Relaxed structures: In3GaAs4

Biaxial strain was applied to In3GaAs4 in the (110) plane. Positive strain is tensile. Indices refer to the conventional cell of the ordered crystal (P-4m2). On the cubic axes of the simpler crystal in which Ga and In aren't told apart, (110) is of the type {100}. The atoms and the rest of the lattice relaxed, so that the only stress is the imposed one.

In3GaAs4 (P-4m2), relaxed in AM05 (VASP):
{"group": "P-4m2", "cell": {"a": 4.238, "c": 12.02}, "sites": [["As", "2g", 0, 0.5, 0.3887], ["As", "2g", 0, 0.5, 0.8707], ["Ga", "1d", 0, 0, 0.5], ["In", "1a", 0, 0, 0], ["In", "2f", 0.5, 0.5, 0.2586]]}

In3GaAs4 (P-4m2), relaxed in BEEF-vdW (VASP):
{"group": "P-4m2", "cell": {"a": 4.325, "c": 12.268}, "sites": [["As", "2g", 0, 0.5, 0.3885], ["As", "2g", 0, 0.5, 0.8707], ["Ga", "1d", 0, 0, 0.5], ["In", "1a", 0, 0, 0], ["In", "2f", 0.5, 0.5, 0.2585]]}

In3GaAs4 (P-4m2), relaxed in LC-ωPBE (our DFT code):
{"group": "P-4m2", "cell": {"a": 4.149, "c": 11.834}, "sites": [["As", "2g", 0, 0.5, 0.3884], ["As", "2g", 0, 0.5, 0.8708], ["Ga", "1d", 0, 0, 0.5], ["In", "1a", 0, 0, 0], ["In", "2f", 0.5, 0.5, 0.2584]]}

In3GaAs4 (P-4m2), -0.75% biaxial strain in the (110) plane, relaxed in r2SCAN (our DFT code):
{"group": "C222", "cell": {"a": 5.947, "b": 6.039, "c": 11.936}, "sites": [["As", "4k", 0.25, 0.25, 0.1294], ["As", "4k", 0.25, 0.25, 0.6109], ["Ga", "2d", 0, 0, 0.5], ["In", "2a", 0, 0, 0], ["In", "4j", 0, 0.5, 0.2588]]}

In3GaAs4 (P-4m2), -0.75% biaxial strain in the (110) plane, relaxed in PBEsol (our DFT code):
{"group": "C222", "cell": {"a": 5.934, "b": 6.03, "c": 11.896}, "sites": [["As", "4k", 0.25, 0.25, 0.1294], ["As", "4k", 0.25, 0.25, 0.611], ["Ga", "2d", 0, 0, 0.5], ["In", "2a", 0, 0, 0], ["In", "4j", 0, 0.5, 0.2588]]}

In3GaAs4 (P-4m2), -0.75% biaxial strain in the (110) plane, relaxed in BEEF-vdW (VASP):
{"group": "C222", "cell": {"a": 6.071, "b": 6.166, "c": 12.176}, "sites": [["As", "4k", 0.25, 0.25, 0.1293], ["As", "4k", 0.25, 0.25, 0.6114], ["Ga", "2d", 0, 0, 0.5], ["In", "2a", 0, 0, 0], ["In", "4j", 0, 0.5, 0.2585]]}

In3GaAs4 (P-4m2), -0.75% biaxial strain in the (110) plane, relaxed in LC-ωPBE (our DFT code):
{"group": "C222", "cell": {"a": 5.823, "b": 5.913, "c": 11.746}, "sites": [["As", "4k", 0.25, 0.25, 0.1293], ["As", "4k", 0.25, 0.25, 0.6115], ["Ga", "2d", 0, 0, 0.5], ["In", "2a", 0, 0, 0], ["In", "4j", 0, 0.5, 0.2585]]}

In3GaAs4 (P-4m2), +0.75% biaxial strain in the (110) plane, relaxed in r2SCAN (our DFT code):
{"group": "C222", "cell": {"a": 5.945, "b": 6.037, "c": 12.117}, "sites": [["As", "4k", 0.25, 0.25, 0.3889], ["As", "4k", 0.25, 0.25, 0.8706], ["Ga", "2d", 0, 0, 0.5], ["In", "2a", 0, 0, 0], ["In", "4j", 0, 0.5, 0.2587]]}

In3GaAs4 (P-4m2), +0.75% biaxial strain in the (110) plane, relaxed in PBEsol (our DFT code):
{"group": "C222", "cell": {"a": 5.927, "b": 6.023, "c": 12.076}, "sites": [["As", "4k", 0.25, 0.25, 0.3888], ["As", "4k", 0.25, 0.25, 0.8707], ["Ga", "2d", 0, 0, 0.5], ["In", "2a", 0, 0, 0], ["In", "4j", 0, 0.5, 0.2586]]}

In3GaAs4 (P-4m2), +0.75% biaxial strain in the (110) plane, relaxed in BEEF-vdW (VASP):
{"group": "C222", "cell": {"a": 6.067, "b": 6.163, "c": 12.36}, "sites": [["As", "4k", 0.25, 0.25, 0.3884], ["As", "4k", 0.25, 0.25, 0.8708], ["Ga", "2d", 0, 0, 0.5], ["In", "2a", 0, 0, 0], ["In", "4j", 0, 0.5, 0.2584]]}

In3GaAs4 (P-4m2), +0.75% biaxial strain in the (110) plane, relaxed in LC-ωPBE (our DFT code):
{"group": "C222", "cell": {"a": 5.82, "b": 5.911, "c": 11.924}, "sites": [["As", "4k", 0.25, 0.25, 0.3883], ["As", "4k", 0.25, 0.25, 0.8708], ["Ga", "2d", 0, 0, 0.5], ["In", "2a", 0, 0, 0], ["In", "4j", 0, 0.5, 0.2583]]}

In3GaAs4 (P-4m2), +1.5% biaxial strain in the (110) plane, relaxed in r2SCAN (our DFT code):
{"group": "C222", "cell": {"a": 5.901, "b": 6.082, "c": 12.207}, "sites": [["As", "4k", 0.25, 0.25, 0.3888], ["As", "4k", 0.25, 0.25, 0.8707], ["Ga", "2d", 0, 0, 0.5], ["In", "2a", 0, 0, 0], ["In", "4j", 0, 0.5, 0.2586]]}

In3GaAs4 (P-4m2), +1.5% biaxial strain in the (110) plane, relaxed in PBEsol (our DFT code):
{"group": "C222", "cell": {"a": 5.878, "b": 6.068, "c": 12.166}, "sites": [["As", "4k", 0.25, 0.25, 0.3887], ["As", "4k", 0.25, 0.25, 0.8707], ["Ga", "2d", 0, 0, 0.5], ["In", "2a", 0, 0, 0], ["In", "4j", 0, 0.5, 0.2585]]}

In3GaAs4 (P-4m2), +1.5% biaxial strain in the (110) plane, relaxed in AM05 (VASP):
{"group": "C222", "cell": {"a": 5.897, "b": 6.083, "c": 12.2}, "sites": [["As", "4k", 0.25, 0.25, 0.3885], ["As", "4k", 0.25, 0.25, 0.8708], ["Ga", "2d", 0, 0, 0.5], ["In", "2a", 0, 0, 0], ["In", "4j", 0, 0.5, 0.2584]]}

In3GaAs4 (P-4m2), +1.5% biaxial strain in the (110) plane, relaxed in BEEF-vdW (VASP):
{"group": "C222", "cell": {"a": 6.022, "b": 6.208, "c": 12.452}, "sites": [["As", "4k", 0.25, 0.25, 0.3883], ["As", "4k", 0.25, 0.25, 0.8708], ["Ga", "2d", 0, 0, 0.5], ["In", "2a", 0, 0, 0], ["In", "4j", 0, 0.5, 0.2583]]}

In3GaAs4 (P-4m2), +1.5% biaxial strain in the (110) plane, relaxed in LC-ωPBE (our DFT code):
{"group": "C222", "cell": {"a": 5.772, "b": 5.955, "c": 12.012}, "sites": [["As", "4k", 0.25, 0.25, 0.3882], ["As", "4k", 0.25, 0.25, 0.8708], ["Ga", "2d", 0, 0, 0.5], ["In", "2a", 0, 0, 0], ["In", "4j", 0, 0.5, 0.2583]]}

In3GaAs4 (P-4m2), +1.5% biaxial strain in the (110) plane, relaxed in LDA (SIESTA):
{"group": "C222", "cell": {"a": 5.859, "b": 6.05, "c": 12.124}, "sites": [["As", "4k", 0.25, 0.25, 0.3883], ["As", "4k", 0.25, 0.25, 0.8708], ["Ga", "2d", 0, 0, 0.5], ["In", "2a", 0, 0, 0], ["In", "4j", 0, 0.5, 0.2583]]}

In3GaAs4 (P-4m2), +1.5% biaxial strain in the (110) plane, other dimensions held, relaxed in r2SCAN (our DFT code):
{"group": "C222", "cell": {"a": 5.992, "b": 6.082, "c": 12.207}, "sites": [["As", "4k", 0.25, 0.25, 0.3887], ["As", "4k", 0.25, 0.25, 0.8707], ["Ga", "2d", 0, 0, 0.5], ["In", "2a", 0, 0, 0], ["In", "4j", 0, 0.5, 0.2585]]}

In3GaAs4 (P-4m2), +1.5% biaxial strain in the (110) plane, other dimensions held, relaxed in PBEsol (our DFT code):
{"group": "C222", "cell": {"a": 5.979, "b": 6.068, "c": 12.166}, "sites": [["As", "4k", 0.25, 0.25, 0.3886], ["As", "4k", 0.25, 0.25, 0.8707], ["Ga", "2d", 0, 0, 0.5], ["In", "2a", 0, 0, 0], ["In", "4j", 0, 0.5, 0.2585]]}

In3GaAs4 (P-4m2), +1.5% biaxial strain in the (110) plane, other dimensions held, relaxed in BEEF-vdW (VASP):
{"group": "C222", "cell": {"a": 6.117, "b": 6.208, "c": 12.452}, "sites": [["As", "4k", 0.25, 0.25, 0.3882], ["As", "4k", 0.25, 0.25, 0.8708], ["Ga", "2d", 0, 0, 0.5], ["In", "2a", 0, 0, 0], ["In", "4j", 0, 0.5, 0.2583]]}

In3GaAs4 (P-4m2), +1.5% biaxial strain in the (110) plane, other dimensions held, relaxed in LC-ωPBE (our DFT code):
{"group": "C222", "cell": {"a": 5.867, "b": 5.955, "c": 12.012}, "sites": [["As", "4k", 0.25, 0.25, 0.3881], ["As", "4k", 0.25, 0.25, 0.8709], ["Ga", "2d", 0, 0, 0.5], ["In", "2a", 0, 0, 0], ["In", "4j", 0, 0.5, 0.2582]]}
